CsB2NbO6 (R-3m)

CsB2NbO6 was derived from KB2SbO6 (R-3) by replacing Sb by Nb, then replacing K by Cs.

The geometry is from r2SCAN (our DFT code, 500 eV cutoff) under symmetry constraints. Single-point runs followed with G0W0@HSE06 (VASP). Values from PBEsol (our DFT code) and the machine-learned potential MACE-MPA-0 follow a separate relaxation.

Computing times, on virtual CPUs of a shared AMD EPYC server
Method | k-points | One run
r2SCAN (our DFT code) | 6×6×6 | 34 s on 1 CPU
PBEsol (our DFT code) | 6×6×6 | 26 s on 1 CPU
r2SCAN+D3(BJ)-ATM (our DFT code) | 6×6×6 | 15 s on 1 CPU
HSE06 (our DFT code) | 3×3×3 | 35 s on 1 CPU
DD-r2SCANH (VASP) | 3×3×3 | not given
G0W0@HSE06 (VASP) | 4×4×4 | not given
evGW0@r2SCAN (VASP) | 4×4×4 | not given
G0W0+BSE (VASP) | 6×6×6 | not given
MACE-MPA-0 | n/a | under 1 s on 1 CPU
One run is the wall time to compute the 10-atom cell from scratch, at fixed geometry with those k-points, plus any analysis of its bands, orbitals and charges, which differs between methods. One run of DD-r2SCANH (VASP) leaves out the run for its permittivity. The time of a method with +BSE in its name includes its semilocal bands and screening, but not the run whose gap it borrows.

The G0W0@HSE06 gap is rough, as its basis and k-mesh aren't fully converged.

The crystal is trigonal (R-3m). Its primitive cell in extended XYZ format, in Å:
10
Lattice="-2.5792 4.4673 0 2.5792 4.4673 0 -2.5792 -1.4891 -6.2055" pbc="T T T"
B -2.579 4.467 -4.219
B 0 2.978 -1.987
O -2.579 3.098 -4.247
O 0 4.347 -1.959
O -1.186 0.685 -4.247
O -1.394 6.761 -1.959
O -1.394 5.152 -4.247
O -1.186 2.294 -1.959
Cs 0 0 0
Nb -2.579 1.489 -3.103

Nb has 6 O at 1.97 Å.

At 0 K, r2SCAN finds no imaginary vibration at the zone centre.

Property | Method and value
Band gap (eV) | r2SCAN gives 2.65, G0W0@HSE06 gives 4.66, PBEsol gives 2.22
Formation energy (eV/atom) | r2SCAN gives −2.689, PBEsol gives −2.545, MACE-MPA-0 gives −2.619
Volume per atom (Å³) | r2SCAN gives 14.30, PBEsol gives 14.11, MACE-MPA-0 gives 14.88
Mean static permittivity | r2SCAN gives 10.9, PBEsol gives 11.7
Bulk modulus (GPa) | PBEsol gives 60, MACE-MPA-0 gives 60
Mean electronic permittivity | r2SCAN gives 3.41, PBEsol gives 3.70

In r2SCAN the gap is direct; the valence edge is mainly O p; the conduction edge is mainly Nb d. The self-consistent evGW0@r2SCAN in the program VASP gives a band gap of 4.56 eV. Excitons were added by the Bethe-Salpeter equation (G0W0+BSE, in VASP), on r2SCAN bands moved rigidly to the gap of G0W0@HSE06. In tests, such excitons' binding energies lay 10 to 90% above those of published calculations. The ions are held still. In a polar crystal their screening weakens the real binding, at times severalfold if it is well under 1 eV. The equation's k-mesh and limited bands can put its refractive index 5% off, or 10% near the absorption edge. Too narrow a borrowed gap puts the excitons too low by as much, and an index too high. In G0W0+BSE, the lowest direct exciton's binding energy is 1.19 eV and the mean refractive index at 589 nm is 1.86. The binding energy counts from the smallest direct gap, and that exciton is dark or weak.